Orthorhombic Cu2GaBSe4 from first principles

This crystal was built from Ag2GaBSe4 (I-4) by rearranging the Ga and Ag atoms into a pattern of space group Ama2, then replacing Ag by Cu.

How was it computed?
GPAW relaxed the cell in PBEsol, with GPAW's PBE PAW data sets, plane waves to 550 eV, Gaussian smearing of 0.1 eV. A copy was also relaxed with the machine-learned potential PET-MAD-S 1.6.

Computing times, on virtual CPUs of a shared Intel Xeon server
Method | k-points | One run
PBEsol (GPAW) | 5×5×4 | 3.8 min on 4 CPUs
r2SCAN (VASP) | 5×5×4 | not given
HSE06 (VASP) | 6×6×4 | not given
PET-MAD-S 1.6 | n/a | under 1 s on 1 CPU
One run is the wall time to compute the 16-atom cell from scratch, at fixed geometry with those k-points, plus any analysis of its bands, orbitals and charges, which differs between methods. HSE06 (VASP) takes its exact exchange from every second k-point along each axis.

The density of states is a broadened average over interpolated bands, and can be 20% or more from the value at the Fermi level itself.

What does the calculation predict?
Property | Method and value
Formation energy (eV/atom) | PBEsol gives −0.246, PET-MAD-S 1.6 gives −0.345
Volume per atom (Å³) | PBEsol gives 19.17, PET-MAD-S 1.6 gives 19.42
Bulk modulus (GPa) | PET-MAD-S 1.6 gives 73
Density of states within 0.4 eV of E_F (states/eV per atom) | PBEsol gives 0.11

It has no band gap in PBEsol, and the states at the Fermi level are mainly Cu d and Se p.

What is known of its stability?
At 0 K, PET-MAD-S 1.6 finds no imaginary vibration in a supercell of 64 atoms.

Where are the atoms?
data_Cu2GaBSe4
_symmetry_space_group_name_H-M 'Ama2'
_symmetry_Int_Tables_number 40
_cell_length_a 7.636
_cell_length_b 7.651
_cell_length_c 10.5
_cell_angle_alpha 90
_cell_angle_beta 90
_cell_angle_gamma 90
loop_
_atom_site_label
_atom_site_fract_x
_atom_site_fract_y
_atom_site_fract_z
B1 0.25 0.2635 0.2496
Ga1 0 0 0.5125
Cu1 0 0 0.9907
Se1 0.0255 0.2355 0.1367
Se2 0.25 0.4712 0.3645
Se3 0.25 0.0208 0.3605
Cu2 0.25 0.2388 0.7488